Relaxed structures: Ge2Sb4SeTe7

Sheets with different numbers of (100) layers were taken from layered Ge2Sb4SeTe7, stacked as in the bulk. Indices refer to the conventional cell of the ordered crystal (Cm). On the hexagonal axes of the simpler crystal in which Se and Te aren't told apart, (100) is of the type {0001}. Each sheet stands free in vacuum, and its atoms and in-plane lattice relaxed.

A sheet of Ge2Sb4SeTe7 (Cm), 1 layer, relaxed in rev-vdW-DF2 (Quantum ESPRESSO):
14
Lattice="4.2096 0 0 0 7.2888 0 0 0 24.0783" pbc="T T F"
Te 2.105 3.658 6.407
Se 0 7.28 6.601
Ge 2.105 1.143 7.795
Ge 0 4.939 7.798
Te 0 2.433 10.002
Te 2.105 6.069 10.017
Sb 0 0.009 11.769
Sb 2.105 3.641 11.784
Te 2.105 1.208 13.821
Te 0 4.856 13.822
Sb 0 2.429 15.86
Sb 2.105 6.072 15.871
Te 2.105 3.641 17.615
Te 0 7.286 17.619
